Monoclinic V2Cr2O3F9 from first principles

The starting structure is that of V4O3F9 (C2), with the V on one of its sites replaced by Cr.

VASP relaxed the atoms and the lattice in PBE+U, with PBE PAW potentials (O, F, V_pv, Cr_pv), a 520 eV cutoff, Gaussian smearing of 0.05 eV, U = 3.25 eV on V d, U = 3.7 eV on Cr d and 5×5×3 k-points along the computed cell's own vectors. r2SCAN was run once at that geometry, with no U, from the same starting spins. Its potential for Cr has the 3p shell in the core. The spins are collinear and spin–orbit coupling is left out, so no moment has an orbital part. An atom's moment is the part within a sphere round it, so the atoms' moments needn't add up to the cell's. In a test, such moments on V to Ni lay typically 0.2 to 0.4 μB from measured ordered moments. In a test, a search of spin orders like the one below ended with antiparallel spins for three in four known antiferromagnets, and with parallel ones for seven in eight ferromagnets.

Computing times, on virtual CPUs of a shared Intel Xeon server
Method | k-points | Work | Runs | Total CPU time
PBE+U (VASP) | 5×5×3 | 1 cell of 16 atoms, relaxed | 6 | 2.8 h
r2SCAN (VASP) | 5×5×3 | 1 cell of 16 atoms, fixed geometry | 1 | 75 min
A total includes any relaxation, mostly from another method's geometry, and further runs for band edges, spin states, other properties or references, whose cells and meshes can differ.

A machine-learned potential finds that the relaxed structure, once disturbed, distorts and gains about 11 meV per atom or more. The PBE+U formation energy is against the pure elements, each relaxed by the same method but with no U on V or Cr. It includes the fitted corrections of Wang et al. (2021) that the Materials Project uses: −0.687 eV for each O, −0.462 eV for each F, −1.700 eV for each V and −1.999 eV for each Cr. In a test on known compounds, such values lay typically 0.05 eV per atom from measured enthalpies, and over 0.18 in one case of ten. It doesn't show whether the crystal is stable against other compounds.

Property | Method and value
Net spin moment of the 16-atom cell | PBE+U gives 7.00 μB, r2SCAN gives 6.99 μB
Formation energy | PBE+U gives −2.840 eV/atom
Volume | PBE+U gives 12.88 Å³ per atom

In PBE+U the state given has parallel spins, and a gap at the computed k-points. Its spins started with sizes of 3 μB on V and 4 μB on Cr. The crystal was first relaxed from a start with parallel spins, and two other patterns of signs were then tried at that geometry. The first state is the one given. The nearest other had antiparallel spins that cancel, and lay 79 meV per atom of Cr or V above it. An order that wasn't tried may lie lower. The relaxation kept the symmetry of the atoms and their starting spins. Any distortions of under 0.02 Å were then averaged out.

The crystal is monoclinic (C2). Its 16-atom cell in extended XYZ format, in Å:
16
Lattice="4.6969 -2.5895 0.0221 4.6969 2.5895 0.0221 -2.7849 0 8.4609" pbc="T T T"
O 3.304 1.064 4.253
O 2.486 1.651 6.734
O 4.123 1.651 1.771
F 3.894 -0.923 2.583
F 2.715 -0.923 5.922
F 0.288 0.145 6.305
F 5.521 -0.476 4.634
F 4.391 -0.359 8.038
F 6.321 0.145 2.2
F 4.697 -1.41 0.022
F 2.218 -0.359 0.467
F 1.088 -0.476 3.871
V 1.938 0.803 5.388
V 4.671 0.803 3.117
Cr 7.859 0.627 1.109
Cr -1.25 0.627 7.397

Spin moments in μB, in the same order of atoms:
PBE+U: −0.21 −0.10 −0.10 0.00 0.00 0.00 0.00 0.00 0.00 0.00 0.00 0.00 0.72 0.72 2.90 2.90
r2SCAN: −0.16 −0.11 −0.11 0.02 0.02 0.01 0.00 0.02 0.01 0.02 0.02 0.00 0.70 0.70 2.84 2.84